Relaxed structures: Ta5Co

Films of Ta5Co with (010) faces were cut to different thicknesses. Each has the bulk's composition, and bare surfaces. Indices refer to the conventional cell of the ordered crystal (Cmmm). On the cubic axes of the simpler crystal in which Co and Ta aren't told apart, (010) is of the type {110}. The in-plane lattice was held at the bulk's, and all atoms relaxed.

Ta5Co (Cmmm), relaxed in r2SCAN:
{"group": "Cmmm", "cell": {"a": 4.606, "b": 13.333, "c": 3.259}, "sites": [["Co", "2c", 0, 0.5, 0.5], ["Ta", "2a", 0, 0, 0], ["Ta", "4i", 0, 0.3411, 0], ["Ta", "4j", 0, 0.166, 0.5]]}

Ta5Co (Cmmm), relaxed in PBEsol:
{"group": "Cmmm", "cell": {"a": 4.562, "b": 13.26, "c": 3.245}, "sites": [["Co", "2c", 0, 0.5, 0.5], ["Ta", "2a", 0, 0, 0], ["Ta", "4i", 0, 0.3409, 0], ["Ta", "4j", 0, 0.1659, 0.5]]}

Ta5Co (Cmmm), relaxed in r2SCAN+rVV10:
{"group": "Cmmm", "cell": {"a": 4.589, "b": 13.297, "c": 3.249}, "sites": [["Co", "2c", 0, 0.5, 0.5], ["Ta", "2a", 0, 0, 0], ["Ta", "4i", 0, 0.3411, 0], ["Ta", "4j", 0, 0.166, 0.5]]}

The (010) surface of Ta5Co (Cmmm), 6.6 Å film, relaxed in r2SCAN:
6
Lattice="3.2591 0 0 0 4.6044 0 0 0 17.4005" pbc="T T F"
Ta 1.63 2.302 6.478
Ta 0 0 6.736
Co 1.63 0 8.7
Ta 0 2.302 8.7
Ta 0 0 10.665
Ta 1.63 2.302 10.923

The (010) surface of Ta5Co (Cmmm), 6.6 Å film, relaxed in PBEsol:
6
Lattice="3.2448 0 0 0 4.5623 0 0 0 17.4005" pbc="T T F"
Ta 1.622 2.281 6.49
Ta 0 0 6.731
Co 1.622 0 8.7
Ta 0 2.281 8.7
Ta 0 0 10.669
Ta 1.622 2.281 10.911

The (010) surface of Ta5Co (Cmmm), 6.6 Å film, relaxed in r2SCAN+rVV10:
6
Lattice="3.249 0 0 0 4.5891 0 0 0 17.4005" pbc="T T F"
Ta 1.624 2.295 6.478
Ta 0 0 6.733
Co 1.624 0 8.7
Ta 0 2.295 8.7
Ta 0 0 10.667
Ta 1.624 2.295 10.922

The (010) surface of Ta5Co (Cmmm), 13.3 Å film, relaxed in r2SCAN:
12
Lattice="3.2591 0 0 0 4.6044 0 0 0 24.0353" pbc="T T F"
Ta 1.63 2.302 6.473
Ta 0 0 6.77
Co 1.63 0 8.684
Ta 0 2.302 8.661
Ta 0 0 10.836
Ta 1.63 2.302 10.892
Ta 1.63 0 13.144
Ta 0 2.302 13.2
Ta 0 0 15.374
Co 1.63 2.302 15.351
Ta 0 2.302 17.265
Ta 1.63 0 17.562

The (010) surface of Ta5Co (Cmmm), 13.3 Å film, relaxed in PBEsol:
12
Lattice="3.2448 0 0 0 4.5623 0 0 0 24.0353" pbc="T T F"
Ta 1.622 2.281 6.501
Ta 0 0 6.777
Co 1.622 0 8.703
Ta 0 2.281 8.675
Ta 0 0 10.835
Ta 1.622 2.281 10.895
Ta 1.622 0 13.14
Ta 0 2.281 13.2
Co 1.622 2.281 15.332
Ta 0 0 15.36
Ta 0 2.281 17.258
Ta 1.622 0 17.534

The (010) surface of Ta5Co (Cmmm), 13.3 Å film, relaxed in r2SCAN+rVV10:
12
Lattice="3.249 0 0 0 4.5891 0 0 0 24.0353" pbc="T T F"
Ta 1.624 2.295 6.482
Ta 0 0 6.775
Co 1.624 0 8.695
Ta 0 2.295 8.67
Ta 0 0 10.836
Ta 1.624 2.295 10.894
Ta 1.624 0 13.141
Ta 0 2.295 13.199
Co 1.624 2.295 15.341
Ta 0 0 15.366
Ta 0 2.295 17.26
Ta 1.624 0 17.553

The (010) surface of Ta5Co (Cmmm), 19.9 Å film, relaxed in r2SCAN:
18
Lattice="3.2591 0 0 0 4.6044 0 0 0 30.67" pbc="T T F"
Ta 1.63 2.302 6.456
Ta 0 0 6.747
Ta 0 2.302 8.644
Co 1.63 0 8.664
Ta 0 0 10.813
Ta 1.63 2.302 10.883
Ta 1.63 0 13.13
Ta 0 2.302 13.214
Ta 0 0 15.335
Co 1.63 2.302 15.335
Ta 1.63 0 17.54
Ta 0 2.302 17.456
Ta 1.63 2.302 19.787
Ta 0 0 19.857
Co 1.63 0 22.006
Ta 0 2.302 22.026
Ta 0 0 23.923
Ta 1.63 2.302 24.214

The (010) surface of Ta5Co (Cmmm), 19.9 Å film, relaxed in PBEsol:
18
Lattice="3.2448 0 0 0 4.5623 0 0 0 30.67" pbc="T T F"
Ta 1.622 2.281 6.502
Ta 0 0 6.777
Co 1.622 0 8.702
Ta 0 2.281 8.676
Ta 0 0 10.834
Ta 1.622 2.281 10.904
Ta 1.622 0 13.142
Ta 0 2.281 13.225
Ta 0 0 15.335
Co 1.622 2.281 15.335
Ta 0 2.281 17.445
Ta 1.622 0 17.528
Ta 0 0 19.836
Ta 1.622 2.281 19.766
Co 1.622 0 21.968
Ta 0 2.281 21.994
Ta 0 0 23.893
Ta 1.622 2.281 24.168

The (010) surface of Ta5Co (Cmmm), 19.9 Å film, relaxed in r2SCAN+rVV10:
18
Lattice="3.249 0 0 0 4.5891 0 0 0 30.67" pbc="T T F"
Ta 1.624 2.295 6.474
Ta 0 0 6.762
Co 1.624 0 8.684
Ta 0 2.295 8.662
Ta 0 0 10.824
Ta 1.624 2.295 10.894
Ta 1.624 0 13.136
Ta 0 2.295 13.22
Ta 0 0 15.335
Co 1.624 2.295 15.335
Ta 0 2.295 17.45
Ta 1.624 0 17.534
Ta 0 0 19.846
Ta 1.624 2.295 19.776
Co 1.624 0 21.986
Ta 0 2.295 22.008
Ta 0 0 23.908
Ta 1.624 2.295 24.196
